CdTa2Mo (P4/mmm)

This crystal was built from MgZr2Mo (P4/mmm) by replacing Mg by Cd, then replacing Zr by Ta.

Method
The geometry is from r2SCAN (VASP, 450 eV cutoff) under symmetry constraints. Single-point runs followed with the hybrid HSE06 (VASP) and RPA@r2SCAN (VASP). Values from PBEsol (VASP) follow a separate relaxation.

Computing times, on virtual CPUs of a shared Intel Xeon server
Method | k-points | One run
r2SCAN (VASP) | 11×11×5 | not given
r2SCAN (GPAW) | 11×11×5 | 2.3 min on 2 CPUs
PBEsol (VASP) | 11×11×5 | not given
MS-B86bl (VASP) | 11×11×5 | not given
LAK (VASP) | 11×11×5 | not given
HSE06 (VASP) | 12×12×6 | not given
RPA@r2SCAN (VASP) | n/a | not given
PBEsol+DMFT (w2dynamics) | 14×14×8 | not given
One run is the wall time to compute the 4-atom cell from scratch, at fixed geometry with those k-points, plus any analysis of its bands, orbitals and charges, which differs between methods. HSE06 (VASP) takes its exact exchange from every second k-point along each axis. The RPA's time for a cell covers about twenty starts of its program, on the primitive cell and several k-meshes, which count as one run. DMFT's k-points and times are for primitive cells, which can have fewer atoms, and one run covers its bands and all the iterations of its loop.

The RPA's numerical error is about 5 meV per atom in a crystal with a clear gap and 15 in one without, or at times three times that, so it doesn't resolve smaller differences. HSE06 tends to make a metal's bands too wide and its moments too large, so a GGA is often nearer to measurement. The density of states is a broadened average over interpolated bands, and can be 20% or more from the value at the Fermi level itself.

Structure
data_CdTa2Mo
_symmetry_space_group_name_H-M 'P4/mmm'
_symmetry_Int_Tables_number 123
_cell_length_a 3.294
_cell_length_b 3.294
_cell_length_c 6.613
_cell_angle_alpha 90
_cell_angle_beta 90
_cell_angle_gamma 90
loop_
_atom_site_label
_atom_site_fract_x
_atom_site_fract_y
_atom_site_fract_z
Cd1 0 0 0
Ta1 0.5 0.5 0.2777
Mo1 0 0 0.5

Stability
At 0 K, PBEsol finds no imaginary vibration at the zone centre. In r2SCAN it is unstable against its elements.

Properties
Formation energy (eV/atom): r2SCAN gives 0.092, PBEsol gives 0.096, RPA@r2SCAN gives 0.102
Volume per atom (Å³): r2SCAN gives 17.93, PBEsol gives 17.54
Bulk modulus (GPa): PBEsol gives 178
Density of states at E_F (states/eV per atom): r2SCAN gives 0.34, HSE06 gives 0.23, PBEsol gives 0.37
Shear modulus (GPa): PBEsol gives 77
Debye temperature from elasticity (K): PBEsol gives 306
Highest phonon at Γ (cm⁻¹): PBEsol gives 228

It has no band gap in r2SCAN, and the states at the Fermi level are mainly Ta d and Mo d. It has none in HSE06 either. With 14×14×7 k-points in place of 11×11×5, r2SCAN gives a density of states at E_F of 0.39 states/eV per atom. Dynamical mean-field theory (PBEsol+DMFT in w2dynamics; U = 3.2 eV and J = 0.53 eV on Mo d) describes the paramagnet at 600 K. Such results depend on U and J. The paramagnet is a Fermi liquid. It has a mass enhancement of 1.0 and no large unscreened d moment.